Computed properties of CrRh (R-3m)

CrRh was built from CrRh (Pmma) by relaxing it anew from the CuPt type structure.

How was it computed?
VASP relaxed the cell in r2SCAN, with PBE PAW potentials (Cr, Rh_pv), a 450 eV cutoff, Gaussian smearing of 0.1 eV. A copy was also relaxed with PBEsol (GPAW) and the machine-learned potential MACE-MPA-0.

Computing times, on virtual CPUs of a shared Intel Xeon server
Method | k-points | One run
r2SCAN (VASP) | 16×16×16 | not given
r2SCAN (GPAW) | 16×16×16 | 2.4 min on 6 CPUs
PBEsol (GPAW) | 16×16×16 | 1.7 min on 2 CPUs
r2SCAN+SOC (VASP) | 16×16×16 | not given
SCAN (GPAW) | 16×16×16 | 7.3 min on 2 CPUs
RPA@PBEsol (VASP) | n/a | not given
MACE-MPA-0 | n/a | under 1 s on 1 CPU
One run is the wall time to compute the 2-atom cell from scratch, at fixed geometry with those k-points, plus any analysis of its bands, orbitals and charges, which differs between methods. The RPA's time for a cell covers about twenty starts of its program, on the primitive cell and several k-meshes, which count as one run.

The properties listed below are for a state without spin. A further run found that under PBEsol a magnetic state lies lower, so the missing moment comes from the set-up and isn't that functional's prediction. Bulk CrRh (CuPt type) was computed without spin, since parallel spins gain little or nothing in it. At its relaxed geometry under PBEsol, an antiparallel start keeps its moments and ends about 20 meV per magnetic atom lower, so the moment, gap and stability given are not the ground state's. The density of states is a broadened average over interpolated bands, and can be 20% or more from the value at the Fermi level itself.

Where are the atoms?
The crystal is trigonal (R-3m). Its primitive cell in fractional coordinates:
a, b, c = 2.618, 2.618, 4.522 Å; α, β, γ = 73.17°, 106.83°, 120°
Cr 0 0 0
Rh 0.5 0.5 0.5

What does the calculation predict?
Property | Method and value
Formation energy (eV/atom) | r2SCAN gives 0.228, PBEsol gives 0.042, MACE-MPA-0 gives 0.044
Volume per atom (Å³) | r2SCAN gives 12.65, PBEsol gives 12.55, MACE-MPA-0 gives 13.24
Bulk modulus (GPa) | r2SCAN gives 286, PBEsol gives 287, MACE-MPA-0 gives 180
Density of states at E_F (states/eV per atom) | r2SCAN gives 1.13, PBEsol gives 1.20
Shear modulus (GPa) | r2SCAN gives 135, PBEsol gives 147, MACE-MPA-0 gives 113

It has no band gap in r2SCAN, and the states at the Fermi level are mainly Cr d and Rh d. The hybrid HSE06 in the program VASP has no result, as it failed a test of convergence.

What is known of its stability?
At 0 K, vdW-DF3-opt2 in the program Quantum ESPRESSO finds no imaginary vibration at the zone centre, though MACE-MPA-0 finds it unstable, with imaginary vibration in a supercell of 64 atoms (down to 76i cm⁻¹). In r2SCAN another structure, of space group Pm-3m, lies 264 meV/atom lower than this state with no moment. The RPA's numerical error is about 5 meV per atom in a crystal with a clear gap and 15 in one without (40 in a magnetic metal), or at times three times that, so it doesn't resolve smaller differences. Its formation energies count from magnetic elements whose own energies can be 0.1 to 0.2 eV per atom off. In RPA@PBEsol (VASP), at the r2SCAN geometry and so with some strain energy, this crystal's formation energy from the elements is −0.002 eV/atom, and another structure, of space group Pmma, lies 135 meV/atom lower.